Relaxed structures: MgHg6Te7

One point defect at a time was put into MgHg6Te7: Te interstitial; Hg interstitial. The perfect cell has 42 atoms. Its lattice was held, and the atoms relaxed.

MgHg6Te7 (Cm), relaxed in r2SCAN:
{"group": "Cm", "cell": {"a": 8.045, "b": 4.645, "c": 26.564, "beta": 95.79}, "sites": [["Hg", "2a", 0.0719, 0.5, 0.716], ["Hg", "2a", 0.143, 0, 0.4291], ["Hg", "2a", 0.2139, 0.5, 0.1417], ["Hg", "2a", 0.3576, 0.5, 0.5728], ["Hg", "2a", 0.4284, 0, 0.2853], ["Hg", "2a", 0.4993, 0.5, 0.9979], ["Mg", "2a", 0.2861, 0, 0.8581], ["Te", "2a", 0.0362, 0.5, 0.6086], ["Te", "2a", 0.1071, 0, 0.3215], ["Te", "2a", 0.1781, 0.5, 0.0342], ["Te", "2a", 0.2506, 0, 0.7519], ["Te", "2a", 0.3218, 0.5, 0.4651], ["Te", "2a", 0.3927, 0, 0.1779], ["Te", "2a", 0.4633, 0.5, 0.8897]]}

MgHg6Te7 (Cm), relaxed in PBEsol:
{"group": "Cm", "cell": {"a": 7.975, "b": 4.604, "c": 26.326, "beta": 95.8}, "sites": [["Hg", "2a", 0.0005, 0, 0.0015], ["Hg", "2a", 0.0716, 0.5, 0.7145], ["Hg", "2a", 0.1425, 0, 0.4274], ["Hg", "2a", 0.286, 0, 0.858], ["Hg", "2a", 0.357, 0.5, 0.571], ["Hg", "2a", 0.4282, 0, 0.2844], ["Mg", "2a", 0.214, 0.5, 0.142], ["Te", "2a", 0.0365, 0, 0.1096], ["Te", "2a", 0.1072, 0.5, 0.822], ["Te", "2a", 0.1783, 0, 0.5351], ["Te", "2a", 0.2496, 0.5, 0.2488], ["Te", "2a", 0.3218, 0, 0.9654], ["Te", "2a", 0.3929, 0.5, 0.6785], ["Te", "2a", 0.4639, 0, 0.3918]]}

A neutral Te interstitial in MgHg6Te7 (Cm), 42-atom cell, relaxed in r2SCAN:
43
Lattice="0 8.0445 0 6.9668 -4.0223 0 -2.3223 -1.3408 -26.4278" pbc="T T T"
Hg 2.314 -0.784 -25.948
Te 2.316 3.978 -25.374
Te -0.207 0.042 -25.338
Te -2.129 4.062 -25.346
Hg -0.059 -0.007 -22.491
Hg 4.691 -0.006 -22.503
Hg 2.315 3.892 -22.543
Te 4.588 -2.706 -21.614
Te 2.318 1.246 -21.604
Te 0.042 5.334 -21.611
Hg 4.622 -2.724 -18.784
Hg 2.32 1.264 -18.764
Hg 0.008 5.303 -18.78
Te -0.005 2.615 -17.881
Te 4.643 2.627 -17.894
Te 2.311 -1.406 -17.833
Hg 4.639 2.641 -15.068
Hg 2.293 -1.432 -14.993
Hg 0.016 2.589 -15.048
Te 4.644 -0.066 -14.198
Te -0.015 -0.077 -14.096
Te 2.317 3.932 -14.099
Hg 4.644 -0.06 -11.394
Hg 0.002 -0.101 -11.244
Hg 2.303 3.911 -11.247
Te 4.635 -2.735 -10.44
Te 2.337 1.225 -10.377
Te -0.023 5.253 -10.376
Hg 4.638 -2.577 -7.635
Hg 2.354 1.167 -7.536
Hg -0.042 5.189 -7.536
Te 4.639 2.713 -6.781
Te 2.247 -1.505 -6.589
Te 0.064 2.517 -6.591
Te 4.639 0.354 -4.218
Mg 4.639 3.07 -3.964
Mg 2.394 -1.39 -3.733
Mg -0.085 2.632 -3.735
Te 0.089 -0.056 -2.905
Te 2.221 3.965 -2.907
Te 4.637 -1.103 -1.795
Hg 2.45 3.947 -0.08
Hg 6.829 3.951 -0.077

A neutral Te interstitial in MgHg6Te7 (Cm), 42-atom cell, relaxed in PBEsol:
43
Lattice="0 7.9745 0 6.9061 -3.9873 0 -2.302 -1.3291 -26.1912" pbc="T T T"
Hg 2.296 -0.977 -25.696
Te -0.155 0.074 -25.116
Te 2.296 3.988 -25.124
Te -2.159 4.059 -25.119
Hg -0.053 -0.009 -22.309
Hg 4.643 -0.01 -22.313
Hg 2.295 3.879 -22.315
Te 4.559 -2.676 -21.413
Te 2.296 1.245 -21.41
Te 0.03 5.297 -21.414
Hg 4.588 -2.705 -18.613
Hg 2.3 1.255 -18.605
Hg 0.002 5.258 -18.614
Te 2.292 -1.392 -17.681
Te -0.002 2.596 -17.719
Te 4.6 2.604 -17.725
Hg 2.278 -1.422 -14.876
Hg 0.012 2.565 -14.916
Hg 4.598 2.6 -14.925
Te 4.604 -0.075 -14.059
Te -0.013 -0.08 -13.979
Te 2.297 3.897 -13.979
Hg 4.601 -0.092 -11.274
Hg 0.002 -0.11 -11.161
Hg 2.286 3.872 -11.162
Te 4.596 -2.735 -10.332
Te 2.316 1.207 -10.297
Te -0.024 5.198 -10.297
Hg 4.599 -2.583 -7.545
Hg 2.322 1.171 -7.489
Hg -0.031 5.157 -7.489
Te 4.599 2.666 -6.703
Te 2.232 -1.481 -6.547
Te 0.059 2.506 -6.545
Te 4.597 0.385 -4.264
Mg 4.598 3.08 -3.867
Mg 2.367 -1.384 -3.717
Mg -0.08 2.602 -3.714
Te 0.111 -0.049 -2.836
Te 2.178 3.938 -2.839
Te 4.595 -1.136 -1.866
Hg 2.38 3.985 -0.035
Hg 6.82 3.985 -0.031

A neutral Hg interstitial in MgHg6Te7 (Cm), 42-atom cell, relaxed in r2SCAN:
43
Lattice="0 8.0445 0 6.9668 -4.0223 0 -2.3223 -1.3408 -26.4278" pbc="T T T"
Te -0.044 -0.062 -25.759
Te -2.251 3.965 -25.738
Te 2.336 3.874 -25.451
Hg 2.313 -1.443 -23.592
Hg -0.241 0.12 -22.957
Hg 4.842 0.115 -22.917
Hg 2.321 4.099 -21.902
Te 2.308 1.356 -21.807
Te 4.773 -2.563 -21.509
Te -0.134 5.487 -21.523
Hg 2.316 1.182 -19.012
Hg -0.141 5.246 -18.659
Hg 4.782 -2.805 -18.639
Te 2.32 -1.46 -17.98
Te 0.104 2.581 -17.806
Te 4.534 2.573 -17.805
Hg 2.323 -1.367 -15.168
Hg 0.041 2.627 -14.955
Hg 4.607 2.623 -14.953
Te 0.009 -0.077 -14.132
Te 4.636 -0.079 -14.129
Te 2.324 4.027 -14.086
Hg 0.017 -0.079 -11.3
Hg 4.629 -0.083 -11.295
Hg 2.327 3.992 -11.247
Te 4.668 -2.75 -10.358
Te 2.323 1.287 -10.387
Te -0.019 5.296 -10.367
Hg 2.326 1.278 -7.567
Hg 4.658 -2.738 -7.531
Hg -0.002 5.308 -7.544
Te 2.326 -1.398 -6.63
Te 0.013 2.627 -6.621
Te 4.641 2.618 -6.623
Mg 2.325 -1.397 -3.846
Mg 0.007 2.626 -3.839
Mg 4.645 2.639 -3.841
Te 0.002 -0.054 -3.054
Te 4.648 -0.05 -3.031
Te 2.327 3.972 -3.046
Hg 4.682 -0.266 -0.222
Hg 2.453 3.996 -0.208
Hg 6.857 3.991 -0.218

A neutral Hg interstitial in MgHg6Te7 (Cm), 42-atom cell, relaxed in PBEsol:
43
Lattice="0 7.9745 0 6.9061 -3.9873 0 -2.302 -1.3291 -26.1912" pbc="T T T"
Te -0.067 -0.068 -25.415
Te 4.67 -0.069 -25.413
Te 2.303 3.864 -25.311
Hg 2.304 -1.354 -23.461
Hg -0.145 0.032 -22.543
Hg 4.749 0.038 -22.541
Hg 2.306 3.918 -22.322
Te 2.303 1.291 -21.508
Te 4.633 -2.644 -21.401
Te -0.024 5.329 -21.401
Hg 2.308 1.306 -18.698
Hg 4.656 -2.724 -18.568
Hg -0.042 5.25 -18.568
Te 2.307 -1.371 -17.781
Te 0.032 2.603 -17.674
Te 4.581 2.603 -17.676
Hg 2.308 -1.359 -14.979
Hg 0.019 2.616 -14.851
Hg 4.598 2.615 -14.853
Te 0.015 -0.053 -13.996
Te 4.599 -0.054 -13.993
Te 2.308 3.975 -13.985
Hg 0.008 -0.054 -11.185
Hg 4.597 -0.055 -11.182
Hg 2.305 3.954 -11.174
Te 4.614 -2.709 -10.273
Te 2.302 1.288 -10.284
Te -0.006 5.265 -10.277
Hg 4.607 -2.716 -7.472
Hg 2.295 1.278 -7.486
Hg 0.006 5.264 -7.479
Te 2.306 -1.38 -6.566
Te -0.001 2.607 -6.56
Te 4.603 2.597 -6.571
Mg 2.285 -1.406 -3.794
Mg 0.013 2.582 -3.788
Mg 4.6 2.606 -3.803
Te -0.007 -0.071 -2.964
Te 4.601 -0.067 -2.987
Te 2.304 3.918 -2.961
Hg 4.603 -0.126 -0.215
Hg 2.358 3.9 -0.145
Hg 6.852 3.897 -0.148
